Relaxed structures: CsNO3

In CsNO3, every Cs atom was replaced by Na or K. Each began in the structure of CsNO3, and the atoms and the lattice relaxed within its symmetry.

CsNO3 (Pmmn), relaxed in HSE06 (VASP):
{"group": "Pmmn", "origin": 2, "cell": {"a": 5.822, "b": 6.201, "c": 5.118}, "sites": [["Cs", "2a", 0.25, 0.25, 0.9014], ["N", "2b", 0.25, 0.75, 0.5099], ["O", "2b", 0.25, 0.75, 0.7549], ["O", "4e", 0.25, 0.5753, 0.388]]}

CsNO3 (Pmmn), relaxed in PBEsol (VASP):
{"group": "Pmmn", "origin": 2, "cell": {"a": 5.555, "b": 6.11, "c": 5.064}, "sites": [["Cs", "2a", 0.25, 0.25, 0.9005], ["N", "2b", 0.25, 0.75, 0.5108], ["O", "2b", 0.25, 0.75, 0.761], ["O", "4e", 0.25, 0.5709, 0.3862]]}

CsNO3 (Pmmn), relaxed in r2SCAN (VASP):
{"group": "Pmmn", "origin": 2, "cell": {"a": 5.564, "b": 6.166, "c": 5.085}, "sites": [["Cs", "2a", 0.25, 0.25, 0.9021], ["N", "2b", 0.25, 0.75, 0.5079], ["O", "2b", 0.25, 0.75, 0.7565], ["O", "4e", 0.25, 0.5728, 0.3838]]}

NaNO3 (Pmmn), unstable to distortion according to a learned potential, relaxed in HSE06 (VASP):
{"group": "Pmmn", "origin": 2, "cell": {"a": 4.899, "b": 5.561, "c": 4.537}, "sites": [["N", "2b", 0.25, 0.75, 0.5337], ["Na", "2a", 0.25, 0.25, 0.0645], ["O", "2b", 0.25, 0.75, 0.8124], ["O", "4f", 0.0283, 0.75, 0.4017]]}

NaNO3 (Pmmn), unstable to distortion according to a learned potential, relaxed in PBEsol (VASP):
{"group": "Pmmn", "origin": 2, "cell": {"a": 4.91, "b": 5.327, "c": 4.519}, "sites": [["N", "2b", 0.25, 0.75, 0.5307], ["Na", "2a", 0.25, 0.25, 0.0739], ["O", "2b", 0.25, 0.75, 0.8134], ["O", "4f", 0.0265, 0.75, 0.3969]]}

NaNO3 (Pmmn), unstable to distortion according to a learned potential, relaxed in r2SCAN (VASP):
{"group": "Pmmn", "origin": 2, "cell": {"a": 4.892, "b": 5.233, "c": 4.494}, "sites": [["N", "2b", 0.25, 0.75, 0.5279], ["Na", "2a", 0.25, 0.25, 0.0647], ["O", "2b", 0.25, 0.75, 0.8117], ["O", "4f", 0.0263, 0.75, 0.3933]]}

KNO3 (Pmmn), unstable to distortion according to a learned potential, relaxed in HSE06 (VASP):
{"group": "Pmmn", "origin": 2, "cell": {"a": 5.501, "b": 5.505, "c": 4.8}, "sites": [["K", "2a", 0.25, 0.25, 0.9053], ["N", "2b", 0.25, 0.75, 0.5138], ["O", "2b", 0.25, 0.75, 0.7754], ["O", "4e", 0.25, 0.5531, 0.3852]]}

KNO3 (Pmmn), unstable to distortion according to a learned potential, relaxed in PBEsol (VASP):
{"group": "Pmmn", "origin": 2, "cell": {"a": 5.274, "b": 5.468, "c": 4.76}, "sites": [["K", "2a", 0.25, 0.25, 0.9014], ["N", "2b", 0.25, 0.75, 0.5131], ["O", "2b", 0.25, 0.75, 0.7795], ["O", "4e", 0.25, 0.5497, 0.3819]]}

KNO3 (Pmmn), unstable to distortion according to a learned potential, relaxed in r2SCAN (VASP):
{"group": "Pmmn", "origin": 2, "cell": {"a": 5.188, "b": 5.485, "c": 4.751}, "sites": [["K", "2a", 0.25, 0.25, 0.8996], ["N", "2b", 0.25, 0.75, 0.5081], ["O", "2b", 0.25, 0.75, 0.7743], ["O", "4e", 0.25, 0.5508, 0.3763]]}
